Relaxed structures: Si5GeSb8

A uniaxial stress strained Si5GeSb8 along [100]. Positive strain is tensile. Indices refer to the conventional cell of the ordered crystal (Pm). On the hexagonal axes of the simpler crystal in which Ge and Si aren't told apart, [100] is of the type <11-20>. The atoms and the rest of the lattice relaxed, so that the only stress is the imposed one.

Si5GeSb8 (Pm), +1% uniaxial strain along [100], relaxed in PBEsol:
{"group": "Pm", "cell": {"a": 10.806, "b": 4.333, "c": 10.886, "beta": 119.57}, "sites": [["Ge", "1b", 0.7988, 0.5, 0.1745], ["Sb", "1a", 0.331, 0, 0.6677], ["Sb", "1a", 0.4117, 0, 0.3605], ["Sb", "1a", 0.6348, 0, 0.0452], ["Sb", "1a", 0.9489, 0, 0.5933], ["Sb", "1b", 0.0577, 0.5, 0.4151], ["Sb", "1b", 0.3546, 0.5, 0.9513], ["Sb", "1b", 0.5896, 0.5, 0.6417], ["Sb", "1b", 0.6683, 0.5, 0.3306], ["Si", "1a", 0.1854, 0, 0.3932], ["Si", "1a", 0.2058, 0, 0.8199], ["Si", "1a", 0.6072, 0, 0.7903], ["Si", "1b", 0.3922, 0.5, 0.2112], ["Si", "1b", 0.8141, 0.5, 0.6053]]}

Si5GeSb8 (Pm), +2% uniaxial strain along [100], relaxed in PBEsol:
{"group": "Pm", "cell": {"a": 10.808, "b": 4.323, "c": 10.917, "beta": 119.2}, "sites": [["Ge", "1a", 0.3775, 0, 0.1765], ["Sb", "1a", 0.0518, 0, 0.6419], ["Sb", "1a", 0.3583, 0, 0.4165], ["Sb", "1a", 0.5984, 0, 0.9521], ["Sb", "1a", 0.6623, 0, 0.3289], ["Sb", "1b", 0.337, 0.5, 0.6697], ["Sb", "1b", 0.4082, 0.5, 0.0439], ["Sb", "1b", 0.6435, 0.5, 0.5919], ["Sb", "1b", 0.9489, 0.5, 0.3602], ["Si", "1a", 0.7899, 0, 0.6023], ["Si", "1a", 0.8204, 0, 0.21], ["Si", "1b", 0.1816, 0.5, 0.7913], ["Si", "1b", 0.2093, 0.5, 0.3965], ["Si", "1b", 0.6128, 0.5, 0.8184]]}

Si5GeSb8 (Pm), +3% uniaxial strain along [100], relaxed in PBEsol:
{"group": "Pm", "cell": {"a": 10.811, "b": 4.309, "c": 10.923, "beta": 118.57}, "sites": [["Ge", "1a", 0.3789, 0, 0.1782], ["Sb", "1a", 0.0515, 0, 0.642], ["Sb", "1a", 0.3591, 0, 0.418], ["Sb", "1a", 0.6, 0, 0.9529], ["Sb", "1a", 0.6623, 0, 0.3271], ["Sb", "1b", 0.3373, 0.5, 0.6715], ["Sb", "1b", 0.4062, 0.5, 0.0428], ["Sb", "1b", 0.6427, 0.5, 0.5905], ["Sb", "1b", 0.9491, 0.5, 0.3599], ["Si", "1a", 0.7887, 0, 0.5992], ["Si", "1a", 0.8216, 0, 0.2088], ["Si", "1b", 0.1804, 0.5, 0.7923], ["Si", "1b", 0.2105, 0.5, 0.3998], ["Si", "1b", 0.6118, 0.5, 0.817]]}

Si5GeSb8 (Pm), +3% uniaxial strain along [100], other dimensions held, relaxed in PBEsol:
{"group": "Pm", "cell": {"a": 10.884, "b": 4.341, "c": 11.005, "beta": 119.05}, "sites": [["Ge", "1a", 0.3803, 0, 0.1775], ["Sb", "1a", 0.0506, 0, 0.6421], ["Sb", "1a", 0.358, 0, 0.4152], ["Sb", "1a", 0.5996, 0, 0.9533], ["Sb", "1a", 0.6629, 0, 0.3291], ["Sb", "1b", 0.337, 0.5, 0.6699], ["Sb", "1b", 0.4061, 0.5, 0.0423], ["Sb", "1b", 0.6436, 0.5, 0.5929], ["Sb", "1b", 0.9499, 0.5, 0.3596], ["Si", "1a", 0.7885, 0, 0.6005], ["Si", "1a", 0.8202, 0, 0.2109], ["Si", "1b", 0.1816, 0.5, 0.79], ["Si", "1b", 0.2108, 0.5, 0.3988], ["Si", "1b", 0.611, 0.5, 0.8179]]}
